Crystal record: HfZr2NbO8 (C222)

This crystal was modelled from HfZr2TiO8 (C222; itself made from TiO2 by substitution) by replacing Ti by Nb.

Method
The geometry is from PBEsol (VASP, 520 eV cutoff) under symmetry constraints. Values from the machine-learned potential SevenNet-0 follow a separate relaxation.

Computing times, on virtual CPUs of a shared server
Method | k-points | One run
PBEsol (VASP) | 6×6×6 | 4.8 min on 2 CPUs
TPSS (VASP) | 6×6×6 | 2.5 min on 8 CPUs
SevenNet-0 | n/a | under 1 s on 1 CPU
One run is the wall time to compute the 12-atom cell from scratch, at fixed geometry with those k-points, plus any analysis of its bands, orbitals and charges, which differs between methods.

The density of states is a broadened average over interpolated bands, and can be 20% or more from the value at the Fermi level itself. The orbitals' densities at the program's own Fermi level add up to more than the PBEsol density of states. Two such values in three are over 10% too low, and some by half.

Structure
data_HfZr2NbO8
_symmetry_space_group_name_H-M 'C222'
_symmetry_Int_Tables_number 21
_cell_length_a 5.648
_cell_length_b 10.384
_cell_length_c 5.641
_cell_angle_alpha 90
_cell_angle_beta 90
_cell_angle_gamma 90
loop_
_atom_site_label
_atom_site_fract_x
_atom_site_fract_y
_atom_site_fract_z
O1 0 0.3021 0.5
O2 0.252 0.0426 0.7466
O3 0 0.2014 0
Nb1 0 0.5 0.5
Zr1 0.25 0.75 0.2499
Hf1 0 0 0

Properties
Property | PBEsol | SevenNet-0
Formation energy (eV/atom) | −3.272 | −3.159
Volume per atom (Å³) | 13.79 | 14.44
Bulk modulus (GPa) | n/a | 155
Density of states within 0.4 eV of E_F (states/eV per atom) | 0.33 | n/a

It has no band gap in PBEsol, and the states at the Fermi level are mainly Nb d.

Stability
At 0 K, SevenNet-0 finds no imaginary vibration at the zone centre.